Relaxed structures: CsPbBr3

Films of CsPbBr3 with (010) faces were cut to different thicknesses. Each has the bulk's composition, and bare surfaces. The in-plane lattice was held at the bulk's, and all atoms relaxed.

CsPbBr3 (Pnma), relaxed in LDA (VASP):
{"group": "Pnma", "cell": {"a": 9.436, "b": 4.476, "c": 16.24}, "sites": [["Br", "4c", 0.0328, 0.25, 0.8844], ["Br", "4c", 0.1579, 0.25, 0.4983], ["Br", "4c", 0.1939, 0.75, 0.716], ["Cs", "4c", 0.0878, 0.75, 0.3283], ["Pb", "4c", 0.1637, 0.25, 0.0624]]}

The (010) surface of CsPbBr3 (Pnma), 4.5 Å film, relaxed in LDA (VASP):
20
Lattice="16.2404 0 0 0 9.4356 0 0 0 15.2379" pbc="T T F"
Br 13.595 0.05 5.408
Br 10.765 4.768 5.408
Cs 14.085 4.693 6.452
Cs 10.276 9.411 6.452
Br 4.047 2.359 6.946
Br 4.074 7.077 6.946
Pb 5.992 4.707 7.196
Pb 2.128 9.425 7.196
Br 0.012 2.054 7.639
Br 8.132 2.664 7.599
Br 8.108 6.772 7.639
Br 16.228 7.382 7.599
Pb 14.112 0.011 8.042
Pb 10.249 4.729 8.042
Br 12.167 2.359 8.292
Br 12.194 7.077 8.292
Cs 5.965 0.025 8.786
Cs 2.156 4.742 8.786
Br 5.475 4.668 9.83
Br 2.645 9.386 9.83

The (010) surface of CsPbBr3 (Pnma), 6.7 Å film, relaxed in LDA (VASP):
30
Lattice="16.2404 0 0 0 9.4356 0 0 0 17.4758" pbc="T T F"
Br 13.912 0.846 5.351
Br 10.448 5.564 5.351
Cs 13.777 4.336 5.458
Cs 10.584 9.054 5.458
Br 0.809 3.402 5.848
Br 7.312 8.12 5.848
Pb 0.329 0.741 6.493
Pb 7.791 5.459 6.493
Br 8.552 2.331 6.797
Br 15.809 7.049 6.797
Cs 6.113 0.125 8.738
Br 11.319 0.267 8.738
Br 2.415 0.958 8.738
Br 14.959 1.33 8.738
Pb 10.431 3.004 8.738
Cs 2.007 4.842 8.738
Br 13.042 4.984 8.738
Br 5.706 5.676 8.738
Br 9.402 6.048 8.738
Pb 13.93 7.722 8.738
Br 8.552 2.331 10.679
Br 15.809 7.049 10.679
Pb 0.329 0.741 10.983
Pb 7.791 5.459 10.983
Br 0.809 3.402 11.628
Br 7.312 8.12 11.628
Cs 13.777 4.336 12.018
Cs 10.584 9.054 12.018
Br 13.912 0.846 12.125
Br 10.448 5.564 12.125

The (010) surface of CsPbBr3 (Pnma), 9.0 Å film, relaxed in LDA (VASP):
40
Lattice="16.2404 0 0 0 9.4356 0 0 0 19.7136" pbc="T T F"
Br 14.233 0.42 6.435
Br 3.369 2.809 6.419
Br 10.127 5.138 6.435
Br 4.752 7.526 6.419
Br 8.37 1.48 6.617
Br 15.991 6.198 6.617
Pb 0.955 1.533 6.7
Cs 13.394 3.917 6.733
Pb 7.165 6.251 6.7
Cs 10.966 8.635 6.733
Cs 5.408 0.819 8.426
Cs 2.712 5.537 8.426
Pb 9.26 3.269 8.541
Br 6.245 4.376 8.531
Pb 15.1 7.987 8.541
Br 1.875 9.093 8.531
Br 16.224 3.104 8.817
Br 8.136 7.822 8.817
Br 11.686 1.856 8.958
Br 12.674 6.573 8.958
Br 3.566 2.862 10.756
Br 4.554 7.58 10.756
Br 8.104 1.614 10.897
Br 0.016 6.332 10.897
Br 14.365 0.342 11.183
Pb 1.14 1.448 11.172
Br 9.995 5.06 11.183
Pb 6.98 6.166 11.172
Cs 13.529 3.899 11.287
Cs 10.832 8.617 11.287
Cs 5.274 0.801 12.981
Pb 9.075 3.184 13.014
Cs 2.846 5.518 12.981
Pb 15.285 7.902 13.014
Br 0.25 3.238 13.097
Br 7.871 7.956 13.097
Br 11.489 1.909 13.294
Br 6.113 4.298 13.278
Br 12.872 6.627 13.294
Br 2.007 9.016 13.278
